Relaxed structures: WO3

In WO3, one W atom in 8 was replaced by Si, Se or La. All runs used one cell of 32 atoms, in which the atoms and the lattice relaxed.

Si substituting for W in WO3 (P4/nmm), 1 in 8, spin-polarized, relaxed in r2SCAN:
{"group": "I4mm", "cell": {"a": 10.499, "c": 7.798}, "sites": [["O", "2a", 0, 0, 0.2425], ["O", "2a", 0, 0, 0.778], ["O", "4b", 0, 0.5, 0.2329], ["O", "8c", 0.1182, 0.1182, 0.0034], ["O", "8c", 0.1251, 0.1251, 0.511], ["O", "8c", 0.2458, 0.2458, 0.2538], ["O", "16e", 0.1247, 0.3741, 0.9911], ["Si", "2a", 0, 0, 0.011], ["W", "2a", 0, 0, 0.4722], ["W", "4b", 0, 0.5, 0.4562], ["W", "8c", 0.2426, 0.2426, 0.0292]]}

Si substituting for W in WO3 (P4/nmm), 1 in 8, spin-polarized, relaxed in PBEsol:
{"group": "I4mm", "cell": {"a": 10.55, "c": 7.688}, "sites": [["O", "2a", 0, 0, 0.0046], ["O", "2a", 0, 0, 0.4842], ["O", "4b", 0, 0.5, 0.0164], ["O", "8c", 0.1184, 0.1184, 0.2466], ["O", "8c", 0.1262, 0.1262, 0.7405], ["O", "8c", 0.2467, 0.2467, 0.9943], ["O", "16e", 0.1244, 0.3742, 0.2572], ["Si", "2a", 0, 0, 0.251], ["W", "2a", 0, 0, 0.7686], ["W", "4b", 0, 0.5, 0.2877], ["W", "8c", 0.2417, 0.2417, 0.2249]]}

Se substituting for W in WO3 (P4/nmm), 1 in 8, relaxed in r2SCAN:
{"group": "I4", "cell": {"a": 10.3, "c": 8.007}, "sites": [["O", "2a", 0, 0, 0.4967], ["O", "2a", 0, 0, 0.9804], ["O", "4b", 0, 0.5, 0.0125], ["O", "8c", 0.09, 0.1433, 0.252], ["O", "8c", 0.0995, 0.6508, 0.2575], ["O", "8c", 0.1033, 0.6477, 0.7554], ["O", "8c", 0.1042, 0.1521, 0.737], ["O", "8c", 0.2441, 0.2442, 0.997], ["Se", "2a", 0, 0, 0.294], ["W", "2a", 0, 0, 0.7668], ["W", "4b", 0, 0.5, 0.296], ["W", "8c", 0.246, 0.7534, 0.2137]]}

Se substituting for W in WO3 (P4/nmm), 1 in 8, relaxed in PBEsol:
{"group": "I4", "cell": {"a": 10.357, "c": 7.877}, "sites": [["O", "2a", 0, 0, 0.263], ["O", "2a", 0, 0, 0.7526], ["O", "4b", 0, 0.5, 0.2354], ["O", "8c", 0.0909, 0.8558, 0.9988], ["O", "8c", 0.1004, 0.3501, 0.9922], ["O", "8c", 0.104, 0.3534, 0.4944], ["O", "8c", 0.1054, 0.8496, 0.5095], ["O", "8c", 0.2457, 0.2462, 0.2543], ["Se", "2a", 0, 0, 0.9618], ["W", "2a", 0, 0, 0.483], ["W", "4b", 0, 0.5, 0.4575], ["W", "8c", 0.2463, 0.2469, 0.0316]]}

La substituting for W in WO3 (P4/nmm), 1 in 8, spin-polarized, relaxed in r2SCAN:
32
Lattice="0 -0.1252 8.0001 5.4348 5.3436 -4.0853 -5.4348 5.3436 -4.0853" pbc="T T T"
O 0.376 8.416 -6.169
O -0.736 6.509 -4.594
W 0.071 8.091 -4.481
O -1.39 9.147 -4.179
O 1.557 6.736 -4.081
O 3.865 6.736 -4.081
W 2.711 5.261 -3.796
La -2.723 5.639 -3.793
O 1.371 9.271 -3.619
O -0.388 3.072 -2.084
O 2.711 5.193 -2.051
O -0.311 7.572 -2.136
O -2.723 5.231 -1.554
O 1.34 9.061 -0.605
O 0.724 1.166 -0.509
W 0.018 7.921 -0.458
W -0.083 2.747 -0.396
O -1.334 9.239 -0.18
O 1.378 3.804 -0.094
O 1.337 6.475 -0.08
O 4.086 6.475 -0.08
W -2.723 5.187 0.205
W 2.711 5.29 0.169
O -1.303 6.573 0.217
O -1.383 3.928 0.466
O -2.723 6.313 1.822
O 0.299 2.228 1.949
O 2.711 5.166 1.903
O -1.352 3.718 3.48
W -0.03 2.578 3.627
O 1.322 3.895 3.905
O 1.291 1.229 4.303

La substituting for W in WO3 (P4/nmm), 1 in 8, spin-polarized, relaxed in PBEsol (doubtful):
32
Lattice="0 -0.088 7.9273 5.4511 5.3403 -4.0233 -5.4511 5.3403 -4.0233" pbc="T T T"
O 0.344 8.385 -6.081
O -0.786 6.508 -4.5
W 0.05 8.083 -4.374
O -1.39 9.179 -4.096
O 1.523 6.727 -4.017
O 3.916 6.727 -4.017
W 2.72 5.292 -3.768
La -2.731 5.565 -3.748
O 1.382 9.269 -3.563
O -0.356 3.044 -2.057
O -0.308 7.619 -2.101
O 2.72 5.213 -2.008
O -2.731 5.298 -1.519
O 1.337 9.08 -0.556
O 0.774 1.168 -0.476
W -0.062 2.743 -0.351
W -0.005 7.947 -0.4
O 1.379 3.839 -0.073
O 1.341 6.507 -0.059
O 4.098 6.507 -0.059
O -1.35 9.262 -0.135
W -2.731 5.198 0.241
W 2.72 5.32 0.171
O -1.295 6.582 0.248
O -1.394 3.928 0.461
O 0.296 2.279 1.923
O 2.72 5.201 1.924
O -2.731 6.298 1.853
O -1.349 3.74 3.467
W -0.007 2.607 3.623
O 1.338 3.922 3.888
O 1.284 1.242 4.272
